Computed properties of Ag6SbPS6 (R3)

This crystal was derived from Ag3AsS3 (R3c) by replacing 50% of the As by P in an ordered pattern, then replacing As by Sb.

How was it computed?
PBEsol: plane-wave DFT (VASP), gave the structure
HSE06@PBE: hybrid DFT (GPAW), at the PBEsol geometry
PET-OMAD-S: machine-learned potential, relaxed for itself

Computing times, on virtual CPUs of a shared Intel Xeon server
Method | k-points | One run
PBEsol (VASP) | 4×4×4 | not given
rSCAN (VASP) | 4×4×4 | not given
HSE06@PBE (GPAW) | 2×2×2 | 97 s on 4 CPUs
PET-OMAD-S | n/a | under 1 s on 1 CPU
One run is the wall time to compute the 14-atom cell from scratch, at fixed geometry with those k-points, plus any analysis of its bands, orbitals and charges, which differs between methods.

Spin-orbit coupling is left out of the properties listed below, though the crystal holds Sb. The formation energy's elemental references include orthorhombic P and the S8 molecule.

What does the calculation predict?
Band gap (eV): PBEsol gives 0.85, HSE06@PBE gives 1.72
Formation energy (eV/atom): PBEsol gives −0.114, PET-OMAD-S gives −0.111
Volume per atom (Å³): PBEsol gives 20.82, PET-OMAD-S gives 20.73
Bulk modulus (GPa): PET-OMAD-S gives 31

In PBEsol the gap is indirect; the valence edge is mainly S p and Ag d. Local-orbital PBEsol+D3(BJ) in the program SIESTA disagrees on the band gap, giving 0.26 eV.

What is known of its stability?
At 0 K, PET-OMAD-S finds no imaginary vibration at the zone centre.

Where are the atoms?
data_Ag6SbPS6
_symmetry_space_group_name_H-M 'R3'
_symmetry_Int_Tables_number 146
_cell_length_a 10.76
_cell_length_b 10.76
_cell_length_c 8.723
_cell_angle_alpha 90
_cell_angle_beta 90
_cell_angle_gamma 120
loop_
_atom_site_label
_atom_site_fract_x
_atom_site_fract_y
_atom_site_fract_z
S1 0.1049 0.2053 0.4921
S2 0.4373 0.2068 0.322
P1 0 0 0.3768
Sb1 0 0 0.844
Ag1 0.0725 0.3449 0.2926
Ag2 0.2913 0.277 0.1742